Relaxed structures: Sr2SnO4

In Sr2SnO4, one Sn atom in 4 was replaced by P, Pd or W. All runs used one cell of 28 atoms, in which the atoms and the lattice relaxed.

Sr2SnO4 (Cmce), relaxed in HISS:
{"group": "Cmce", "cell": {"a": 5.673, "b": 12.472, "c": 5.762}, "sites": [["O", "8e", 0.25, 0.0158, 0.75], ["O", "8f", 0, 0.162, 0.0457], ["Sn", "4a", 0, 0, 0], ["Sr", "8f", 0, 0.147, 0.4871]]}

P substituting for Sn in Sr2SnO4 (Cmce), 1 in 4, relaxed in r2SCAN:
28
Lattice="2.8296 6.2882 0.0052 -5.6265 -0.0105 5.6688 5.6595 0.0051 5.701" pbc="T T T"
Sn 0 0 0
O 1.574 0.088 1.59
O 0.201 4.206 2.593
Sn -2.813 -0.005 2.834
Sr 2.857 4.437 2.828
P 2.83 0.003 2.85
Sr 0.102 1.837 2.904
O 2.863 1.784 2.937
O 4.402 6.25 4.108
O -1.409 5.959 4.253
O 1.438 6.217 4.276
O 5.749 2.06 5.419
Sr 2.829 1.798 5.577
O 0.013 2.081 5.613
Sn 0.016 -0.003 5.685
Sr -2.826 1.835 5.678
Sr 5.688 4.448 5.697
O 2.85 4.202 5.762
Sr 0.034 4.484 5.798
O -2.887 4.222 5.956
O 1.425 0.066 7.099
O 4.271 0.324 7.122
O -1.539 0.033 7.267
O 0 4.499 8.438
Sr 0.005 1.846 8.547
Sr 2.761 4.446 8.471
O 2.662 2.077 8.782
O 1.289 6.195 9.785

P substituting for Sn in Sr2SnO4 (Cmce), 1 in 4, relaxed in PBEsol:
28
Lattice="2.8218 6.2168 0.0088 -5.6048 -0.0098 5.6948 5.6484 0.0062 5.7378" pbc="T T T"
Sn 0 0 0
O 1.57 0.112 1.607
O 0.205 4.151 2.513
Sn -2.802 -0.005 2.847
Sr 2.848 4.381 2.83
P 2.824 0.003 2.869
Sr 0.107 1.822 2.942
O 2.853 1.781 2.993
O 4.389 6.148 4.127
O -1.406 5.806 4.271
O 1.436 6.049 4.306
O 5.757 2.047 5.389
Sr 2.83 1.773 5.579
O -0.012 2.077 5.555
Sn 0.022 -0.002 5.716
Sr -2.811 1.823 5.697
Sr 5.676 4.391 5.744
O 2.877 4.136 5.887
Sr 0.036 4.44 5.863
O -2.891 4.166 6.052
O 1.43 0.164 7.135
O 4.272 0.407 7.171
O -1.524 0.065 7.314
O 0.012 4.432 8.448
Sr 2.758 4.391 8.499
Sr 0.017 1.832 8.611
O 2.66 2.062 8.928
O 1.295 6.101 9.834

Pd substituting for Sn in Sr2SnO4 (Cmce), 1 in 4, relaxed in r2SCAN:
28
Lattice="2.842 6.2591 -0.0021 -5.6741 -0.0065 5.7507 5.6792 0.0001 5.7557" pbc="T T T"
Sn 0 0 0
O 1.455 0.173 1.456
O 0.064 4.224 2.592
Sr 2.89 4.447 2.821
Sn -2.837 -0.003 2.875
Pd 2.84 0 2.878
Sr 0.074 1.844 2.94
O 2.864 2.035 3.057
O -1.431 5.994 4.305
O 1.424 6.076 4.326
O 4.283 6.126 4.284
O 5.721 2.023 5.496
Sr 2.843 1.805 5.629
O -0.022 2.039 5.56
Sr -2.836 1.833 5.739
Sn 0.003 -0.003 5.753
Sr 5.683 4.42 5.765
O 2.869 4.213 5.944
Sr 0.004 4.447 5.875
O -2.874 4.23 6.008
O -1.436 0.126 7.22
O 1.423 0.177 7.178
O 4.278 0.259 7.199
O -0.017 4.218 8.447
Sr 2.773 4.408 8.565
Sr -0.043 1.805 8.684
O 2.783 2.028 8.912
O 1.392 6.08 10.048

Pd substituting for Sn in Sr2SnO4 (Cmce), 1 in 4, relaxed in PBEsol:
28
Lattice="2.8311 6.1939 -0.0012 -5.653 -0.0053 5.7734 5.6606 -0.0004 5.7808" pbc="T T T"
Sn 0 0 0
O 1.451 0.216 1.473
O 0.062 4.172 2.536
Sr 2.89 4.398 2.821
Sn -2.827 -0.003 2.887
Pd 2.83 0 2.89
Sr 0.081 1.83 2.967
O 2.854 2.021 3.116
O -1.424 5.862 4.326
O 1.425 5.942 4.341
O 4.281 6.014 4.305
O -0.032 2.033 5.524
O 5.717 2.011 5.465
Sr 2.833 1.784 5.635
Sn 0.004 -0.003 5.777
Sr -2.827 1.82 5.751
Sr 5.665 4.368 5.802
Sr 0.006 4.404 5.918
O 2.871 4.156 6.029
O -2.878 4.177 6.088
O -1.442 0.174 7.248
O 1.414 0.246 7.212
O 4.263 0.326 7.227
O -0.015 4.168 8.437
Sr 2.758 4.358 8.586
Sr -0.052 1.79 8.732
O 2.777 2.016 9.017
O 1.387 5.972 10.08

Pd substituting for Sn in Sr2SnO4 (Cmce), 1 in 4, relaxed in HISS:
28
Lattice="2.8203 6.2344 -0.0014 -5.6277 -0.0073 5.6925 5.6339 0.0017 5.6984" pbc="T T T"
Sn 0 0 0
O 1.457 0.148 1.441
O 0.074 4.215 2.585
Sn -2.814 -0.004 2.846
Pd 2.817 0.001 2.849
Sr 2.859 4.423 2.797
Sr 0.074 1.837 2.907
O 2.84 2.001 3.008
O 4.247 6.126 4.226
O -1.424 5.986 4.255
O 1.407 6.076 4.291
O -0.02 2.022 5.525
O 5.675 2.008 5.455
Sr 2.822 1.802 5.579
Sn 0.003 -0.003 5.695
Sr -2.811 1.827 5.684
Sr 5.638 4.402 5.706
Sr 0.004 4.427 5.811
O -2.849 4.221 5.934
O 2.847 4.207 5.864
O 1.42 0.153 7.098
O 4.251 0.243 7.134
O -1.421 0.103 7.164
O -0.013 4.227 8.381
Sr 2.753 4.392 8.483
Sr -0.033 1.806 8.593
O 2.753 2.014 8.805
O 1.369 6.081 9.949

W substituting for Sn in Sr2SnO4 (Cmce), 1 in 4, spin-polarized, relaxed in r2SCAN:
28
Lattice="2.8303 6.2465 -0.0009 -5.6562 -0.0029 5.8491 5.6594 -0.0002 5.8523" pbc="T T T"
Sn 0 0 0
O 0.037 4.207 2.644
Sn -2.828 -0.001 2.925
W 2.83 0 2.926
Sr 2.872 4.424 2.857
Sr 0.061 1.827 3.01
O 2.842 2.002 3.21
O -1.439 6.005 4.361
O 1.431 6.048 4.375
O 4.295 6.045 4.423
O 7.013 6.022 4.438
O 5.654 2.031 5.543
O 0.011 2.034 5.579
Sr -2.824 1.839 5.741
Sr 2.832 1.819 5.781
Sn 0.002 -0.002 5.851
Sr 0.002 4.424 5.919
Sr 5.658 4.404 5.959
O 2.822 4.209 6.121
O -2.82 4.212 6.157
O -4.18 0.221 7.262
O -1.461 0.199 7.278
O 1.402 0.195 7.325
O 4.273 0.239 7.34
O -0.008 4.241 8.491
Sr 2.772 4.416 8.69
Sr -0.038 1.819 8.844
O 2.797 2.037 9.056

W substituting for Sn in Sr2SnO4 (Cmce), 1 in 4, spin-polarized, relaxed in PBEsol:
28
Lattice="2.8262 6.1854 0.0011 -5.6412 -0.0041 5.8675 5.6497 0.0023 5.8757" pbc="T T T"
Sn 0 0 0
O 1.488 0.261 1.424
O 0.068 4.149 2.599
Sn -2.821 -0.002 2.934
W 2.825 0.001 2.938
Sr 2.857 4.377 2.862
Sr 0.071 1.808 3.034
O 2.841 1.976 3.255
O -1.439 5.873 4.371
O 1.427 5.949 4.401
O 4.292 5.956 4.422
O 6.988 5.926 4.453
O 5.654 2.024 5.508
O 0.012 2.031 5.559
Sr -2.814 1.826 5.753
Sr 2.831 1.798 5.785
Sn 0.004 -0.001 5.872
Sr 0.003 4.386 5.959
Sr 5.649 4.358 5.991
O -2.819 4.159 6.236
O 2.823 4.153 6.185
O -1.457 0.228 7.323
O 1.408 0.235 7.343
O 4.274 0.31 7.374
O -0.006 4.207 8.489
Sr 2.764 4.375 8.71
Sr -0.022 1.806 8.882
O 2.767 2.034 9.145

W substituting for Sn in Sr2SnO4 (Cmce), 1 in 4, spin-polarized, relaxed in HISS:
28
Lattice="2.8113 6.2147 -0.001 -5.6264 0.0007 5.8048 5.6261 -0.0024 5.8045" pbc="T T T"
Sn 0 0 0
O 1.448 0.215 1.415
O 0.024 4.196 2.631
Sr 2.846 4.4 2.83
Sn -2.813 0 2.902
W 2.813 -0.001 2.902
Sr 0.045 1.82 2.988
O 2.822 1.988 3.179
O -1.423 5.996 4.339
O 1.424 6.026 4.334
O 4.263 6.018 4.394
O 0.011 2.016 5.537
O 5.618 2.01 5.508
Sr -2.812 1.832 5.699
Sr 2.811 1.813 5.738
Sn 0 -0.001 5.805
Sr 0 4.4 5.871
Sr 5.623 4.381 5.909
O -2.807 4.203 6.1
O 2.801 4.197 6.071
O -1.452 0.195 7.214
O 1.387 0.187 7.274
O 4.234 0.217 7.269
O -0.011 4.225 8.429
Sr 2.766 4.393 8.62
Sr -0.035 1.813 8.779
O 2.788 2.017 8.977
O 1.363 5.998 10.194
